Relaxed structures: Sc4Zn

In Sc4Zn, one Zn atom in 5 was replaced by Li, Ga or Cd. All runs used one cell of 25 atoms, in which the atoms and the lattice relaxed.

Sc4Zn (I4/mmm), relaxed in optPBE-vdW (VASP):
{"group": "I4/mmm", "cell": {"a": 3.274, "c": 20.911}, "sites": [["Sc", "4e", 0, 0, 0.1959], ["Sc", "4e", 0, 0, 0.4162], ["Zn", "2a", 0, 0, 0]]}

Sc4Zn (I4/mmm), relaxed in HSE06 (our DFT code):
{"group": "I4/mmm", "cell": {"a": 3.284, "c": 21.216}, "sites": [["Sc", "4e", 0, 0, 0.1954], ["Sc", "4e", 0, 0, 0.4193], ["Zn", "2a", 0, 0, 0]]}

Li substituting for Zn in Sc4Zn (I4/mmm), 1 in 5, relaxed in r2SCAN (our DFT code):
{"group": "I4/m", "cell": {"a": 7.349, "c": 21.05}, "sites": [["Li", "2a", 0, 0, 0], ["Sc", "4e", 0, 0, 0.1954], ["Sc", "4e", 0, 0, 0.4205], ["Sc", "16i", 0.1009, 0.3004, 0.3049], ["Sc", "16i", 0.1026, 0.3042, 0.0817], ["Zn", "8h", 0.1081, 0.3054, 0.5]]}

Li substituting for Zn in Sc4Zn (I4/mmm), 1 in 5, relaxed in PBEsol (our DFT code):
{"group": "I4/m", "cell": {"a": 7.246, "c": 20.625}, "sites": [["Li", "2a", 0, 0, 0], ["Sc", "4e", 0, 0, 0.1962], ["Sc", "4e", 0, 0, 0.4179], ["Sc", "16i", 0.1009, 0.3006, 0.3043], ["Sc", "16i", 0.1019, 0.3047, 0.0838], ["Zn", "8h", 0.1072, 0.303, 0.5]]}

Li substituting for Zn in Sc4Zn (I4/mmm), 1 in 5, relaxed in optPBE-vdW (VASP):
{"group": "I4/m", "cell": {"a": 7.328, "c": 20.937}, "sites": [["Li", "2a", 0, 0, 0], ["Sc", "4e", 0, 0, 0.1959], ["Sc", "4e", 0, 0, 0.417], ["Sc", "16i", 0.1004, 0.3003, 0.3042], ["Sc", "16i", 0.1019, 0.3044, 0.085], ["Zn", "8h", 0.1088, 0.3042, 0.5]]}

Li substituting for Zn in Sc4Zn (I4/mmm), 1 in 5, relaxed in HSE06 (our DFT code):
{"group": "I4/m", "cell": {"a": 7.367, "c": 21.181}, "sites": [["Li", "2a", 0, 0, 0], ["Sc", "4e", 0, 0, 0.1958], ["Sc", "4e", 0, 0, 0.4202], ["Sc", "16i", 0.1008, 0.3001, 0.3049], ["Sc", "16i", 0.1014, 0.3027, 0.0811], ["Zn", "8h", 0.1071, 0.3043, 0.5]]}

Ga substituting for Zn in Sc4Zn (I4/mmm), 1 in 5, relaxed in r2SCAN (our DFT code):
{"group": "I4/m", "cell": {"a": 7.32, "c": 21.086}, "sites": [["Ga", "2a", 0, 0, 0], ["Sc", "4e", 0, 0, 0.1946], ["Sc", "4e", 0, 0, 0.4194], ["Sc", "16i", 0.1004, 0.2994, 0.3047], ["Sc", "16i", 0.1006, 0.3003, 0.0812], ["Zn", "8h", 0.0974, 0.3, 0.5]]}

Ga substituting for Zn in Sc4Zn (I4/mmm), 1 in 5, relaxed in PBEsol (our DFT code):
{"group": "I4/m", "cell": {"a": 7.224, "c": 20.667}, "sites": [["Ga", "2a", 0, 0, 0], ["Sc", "4e", 0, 0, 0.1953], ["Sc", "4e", 0, 0, 0.4177], ["Sc", "16i", 0.1002, 0.2993, 0.304], ["Sc", "16i", 0.1012, 0.3002, 0.0833], ["Zn", "8h", 0.098, 0.3022, 0.5]]}

Ga substituting for Zn in Sc4Zn (I4/mmm), 1 in 5, relaxed in optPBE-vdW (VASP):
{"group": "I4/m", "cell": {"a": 7.32, "c": 20.922}, "sites": [["Ga", "2a", 0, 0, 0], ["Sc", "4e", 0, 0, 0.1954], ["Sc", "4e", 0, 0, 0.4166], ["Sc", "16i", 0.1004, 0.2994, 0.304], ["Sc", "16i", 0.1009, 0.2999, 0.0841], ["Zn", "8h", 0.0975, 0.3015, 0.5]]}

Ga substituting for Zn in Sc4Zn (I4/mmm), 1 in 5, relaxed in HSE06 (our DFT code):
{"group": "I4/m", "cell": {"a": 7.341, "c": 21.222}, "sites": [["Ga", "2a", 0, 0, 0], ["Sc", "4e", 0, 0, 0.195], ["Sc", "4e", 0, 0, 0.4196], ["Sc", "16i", 0.1002, 0.3, 0.0809], ["Sc", "16i", 0.1009, 0.2993, 0.3045], ["Zn", "8h", 0.0969, 0.2989, 0.5]]}

Cd substituting for Zn in Sc4Zn (I4/mmm), 1 in 5, relaxed in r2SCAN (our DFT code):
{"group": "I4/m", "cell": {"a": 7.352, "c": 21.152}, "sites": [["Cd", "2a", 0, 0, 0], ["Sc", "4e", 0, 0, 0.1947], ["Sc", "4e", 0, 0, 0.4209], ["Sc", "16i", 0.1006, 0.2995, 0.304], ["Sc", "16i", 0.1051, 0.3067, 0.0838], ["Zn", "8h", 0.1037, 0.3068, 0.5]]}

Cd substituting for Zn in Sc4Zn (I4/mmm), 1 in 5, relaxed in PBEsol (our DFT code):
{"group": "I4/m", "cell": {"a": 7.217, "c": 20.913}, "sites": [["Cd", "2a", 0, 0, 0], ["Sc", "4e", 0, 0, 0.1952], ["Sc", "4e", 0, 0, 0.4186], ["Sc", "16i", 0.1003, 0.2993, 0.3033], ["Sc", "16i", 0.1049, 0.3059, 0.0867], ["Zn", "8h", 0.1031, 0.3078, 0.5]]}

Cd substituting for Zn in Sc4Zn (I4/mmm), 1 in 5, relaxed in optPBE-vdW (VASP):
{"group": "I4/m", "cell": {"a": 7.311, "c": 21.197}, "sites": [["Cd", "2a", 0, 0, 0], ["Sc", "4e", 0, 0, 0.1954], ["Sc", "4e", 0, 0, 0.4169], ["Sc", "16i", 0.1003, 0.2993, 0.3033], ["Sc", "16i", 0.1041, 0.3058, 0.0877], ["Zn", "8h", 0.1024, 0.3057, 0.5]]}

Cd substituting for Zn in Sc4Zn (I4/mmm), 1 in 5, relaxed in HSE06 (our DFT code):
{"group": "I4/m", "cell": {"a": 7.378, "c": 21.262}, "sites": [["Cd", "2a", 0, 0, 0], ["Sc", "4e", 0, 0, 0.1955], ["Sc", "4e", 0, 0, 0.4203], ["Sc", "16i", 0.101, 0.2994, 0.3037], ["Sc", "16i", 0.1041, 0.3062, 0.0837], ["Zn", "8h", 0.1029, 0.3047, 0.5]]}
